Relaxed structures: SrAuBi

One point defect at a time was put into SrAuBi: Au vacancy; Bi vacancy. The perfect cell has 24 atoms. Its lattice was held, and the atoms relaxed.

A neutral Au vacancy in SrAuBi (P63mc), 24-atom cell, relaxed in PBEsol (our DFT code):
{"group": "P3m1", "cell": {"a": 9.64, "c": 8.481}, "sites": [["Au", "1b", "1/3", "2/3", 0.2635], ["Au", "3d", 0.3318, 0.1659, 0.2948], ["Au", "3d", 0.5062, 0.0125, 0.7666], ["Bi", "1a", 0, 0, 0.2401], ["Bi", "1b", "1/3", "2/3", 0.7578], ["Bi", "3d", 0.3129, 0.1564, 0.7382], ["Bi", "3d", 0.502, 0.0039, 0.2319], ["Sr", "1c", "2/3", "1/3", 0.5134], ["Sr", "1c", "2/3", "1/3", 0.9895], ["Sr", "3d", 0.1641, 0.3281, 0], ["Sr", "3d", 0.1734, 0.3467, 0.4999]]}

A neutral Au vacancy in SrAuBi (P63mc), 24-atom cell, relaxed in r2SCAN (VASP):
{"group": "P3m1", "cell": {"a": 9.704, "c": 8.816}, "sites": [["Au", "1b", "1/3", "2/3", 0.2616], ["Au", "3d", 0.3328, 0.1664, 0.2649], ["Au", "3d", 0.5072, 0.0144, 0.7557], ["Bi", "1a", 0, 0, 0.249], ["Bi", "1b", "1/3", "2/3", 0.7536], ["Bi", "3d", 0.3123, 0.1562, 0.7527], ["Bi", "3d", 0.5007, 0.0014, 0.2488], ["Sr", "1c", "2/3", "1/3", 0.516], ["Sr", "1c", "2/3", "1/3", 0.9912], ["Sr", "3d", 0.1675, 0.3351, 0.0027], ["Sr", "3d", 0.1681, 0.3363, 0.5041]]}

A neutral Bi vacancy in SrAuBi (P63mc), 24-atom cell, spin-polarized, relaxed in PBEsol (our DFT code):
{"group": "P3m1", "cell": {"a": 9.64, "c": 8.481}, "sites": [["Au", "1a", 0, 0, 0.7669], ["Au", "1b", "1/3", "2/3", 0.2667], ["Au", "3d", 0.002, 0.501, 0.7854], ["Au", "3d", 0.312, 0.156, 0.2699], ["Bi", "1b", "1/3", "2/3", 0.7414], ["Bi", "3d", 0.3339, 0.1669, 0.7404], ["Bi", "3d", 0.5014, 0.0028, 0.2405], ["Sr", "1c", "2/3", "1/3", 0.0013], ["Sr", "1c", "2/3", "1/3", 0.4978], ["Sr", "3d", 0.1603, 0.3207, 0.0137], ["Sr", "3d", 0.1663, 0.3325, 0.4949]]}
